Relaxed structures: Y2LuAlO6

In Y2LuAlO6, a fraction x of the Y atoms was replaced by La. Every composition used one cell of 10 atoms with 2 of these sites, and the atoms and the lattice relaxed.

LaYLuAlO6 (R3), relaxed in r2SCAN:
{"group": "R3", "cell": {"a": 5.645, "c": 13.523}, "sites": [["Al", "3a", 0, 0, 0.9986], ["La", "3a", 0, 0, 0.7514], ["Lu", "3a", 0, 0, 0.5003], ["O", "9b", 0.0364, 0.4343, 0.7535], ["O", "9b", 0.0755, 0.7155, 0.5881], ["Y", "3a", 0, 0, 0.2248]]}

LaYLuAlO6 (R3), relaxed in PBEsol:
{"group": "R3", "cell": {"a": 5.628, "c": 13.456}, "sites": [["Al", "3a", 0, 0, 0.9984], ["La", "3a", 0, 0, 0.7525], ["Lu", "3a", 0, 0, 0.5005], ["O", "9b", 0.0365, 0.4325, 0.7539], ["O", "9b", 0.074, 0.714, 0.5876], ["Y", "3a", 0, 0, 0.2242]]}
